Relaxed structures: B3N2P

Films of B3N2P with (010) faces were cut to different thicknesses. Each has the bulk's composition, and bare surfaces. Indices refer to the conventional cell of the ordered crystal (Cm). The in-plane lattice was held at the bulk's, and all atoms relaxed.

B3N2P (Cm), relaxed in PBE (Quantum ESPRESSO):
{"group": "Cm", "cell": {"a": 13.897, "b": 2.678, "c": 3.368, "beta": 102.09}, "sites": [["B", "2a", 0.1814, 0.5, 0.4722], ["B", "2a", 0.3382, 0, 0.6428], ["B", "2a", 0.497, 0.5, 0.8164], ["N", "2a", 0.2855, 0.5, 0.5832], ["N", "2a", 0.4425, 0, 0.7637], ["P", "2a", 0.0886, 0, 0.3882]]}

The (010) surface of B3N2P (Cm), 4.0 Å film, relaxed in PBE (Quantum ESPRESSO):
18
Lattice="13.5888 0.6226 0 -0.2071 3.3612 0 0 0 15.6699" pbc="T T F"
P 5.425 2.963 6.068
N 0.79 2.76 6.527
N 9.588 1.469 6.569
B 6.428 1.337 6.725
B 10.867 1.511 6.701
B 2.058 2.805 6.821
N 7.368 1.389 7.835
B 8.831 1.442 7.835
P 12.41 1.582 7.835
B 0.08 2.722 7.835
N 3.081 2.845 7.835
B 4.558 2.92 7.835
B 2.058 2.805 8.849
B 6.428 1.337 8.945
B 10.867 1.511 8.969
N 9.588 1.469 9.101
N 0.79 2.76 9.143
P 5.425 2.963 9.602

The (010) surface of B3N2P (Cm), 5.3 Å film, relaxed in PBE (Quantum ESPRESSO):
24
Lattice="13.5888 0.6226 0 -0.2071 3.3612 0 0 0 17.0049" pbc="T T F"
N 0.842 2.781 6.348
P 5.479 2.956 6.308
B 10.803 1.5 6.49
N 9.519 1.449 6.558
B 2.029 2.82 6.857
B 6.469 1.329 7.02
P 12.371 1.587 7.458
B -0.06 2.728 7.497
B 8.882 1.436 7.834
N 2.934 2.85 7.926
B 4.365 2.906 7.921
N 7.46 1.386 8.074
N 0.562 2.755 8.931
N 9.832 1.48 9.079
B 11.263 1.536 9.084
B 1.984 2.805 9.171
B 6.838 1.359 9.508
P 5.473 2.957 9.547
B 13.16 3.321 9.985
B 8.927 1.451 10.148
N 2.621 2.819 10.447
B 3.905 2.869 10.514
N 7.74 1.412 10.656
P 12.377 1.587 10.696

The (010) surface of B3N2P (Cm), 6.7 Å film, relaxed in PBE (Quantum ESPRESSO):
30
Lattice="13.5888 0.6226 0 -0.2071 3.3612 0 0 0 18.3398" pbc="T T F"
P 5.496 2.836 6.053
N 0.663 2.92 6.526
N 9.622 1.504 6.609
B 10.899 1.605 6.605
B 6.501 1.2 6.791
B 1.89 2.905 6.904
B 4.348 2.787 7.647
P 12.367 1.72 7.711
B 8.9 1.402 7.848
B -0.084 2.863 7.804
N 7.476 1.222 7.87
N 2.923 2.866 7.854
B 6.732 1.128 9.17
N 9.661 1.475 9.17
B 11.078 1.613 9.17
P 5.419 2.704 9.17
N 0.694 2.879 9.17
B 2.146 2.864 9.17
N 7.476 1.222 10.47
B 8.9 1.402 10.491
B -0.084 2.863 10.536
N 2.923 2.866 10.486
P 12.367 1.72 10.629
B 4.348 2.787 10.693
B 1.89 2.905 11.436
B 6.501 1.2 11.549
N 9.622 1.504 11.731
B 10.899 1.605 11.735
N 0.663 2.92 11.814
P 5.496 2.836 12.287

The (010) surface of B3N2P (Cm), 8.0 Å film, relaxed in PBE (Quantum ESPRESSO):
36
Lattice="13.5888 0.6226 0 -0.2071 3.3612 0 0 0 19.6748" pbc="T T F"
P 5.487 2.961 6.104
B 10.801 1.505 6.522
N 0.774 2.778 6.455
N 9.516 1.458 6.598
B 6.463 1.333 6.878
B 1.978 2.819 6.909
P 12.352 1.585 7.512
B -0.036 2.727 7.677
B 4.386 2.903 7.722
B 8.832 1.435 7.858
N 2.957 2.851 7.911
N 7.41 1.385 7.984
B 11.092 1.52 8.992
N 9.672 1.468 9.133
N 0.675 2.76 9.07
B 2.117 2.814 9.211
B 6.743 1.347 9.341
P 5.421 2.944 9.284
B -0.155 2.716 10.334
P 12.319 1.575 10.39
B 9.015 1.445 10.464
N 2.774 2.837 10.542
N 7.573 1.391 10.605
B 4.194 2.889 10.682
N 0.512 2.754 11.691
N 9.855 1.482 11.763
B 1.934 2.804 11.817
B 6.862 1.358 11.998
B 11.284 1.534 11.953
P 5.454 2.955 12.163
B 8.876 1.45 12.765
B 13.154 3.325 12.797
N 2.618 2.827 13.076
N 7.672 1.408 13.219
B 3.903 2.874 13.153
P 12.385 1.591 13.571
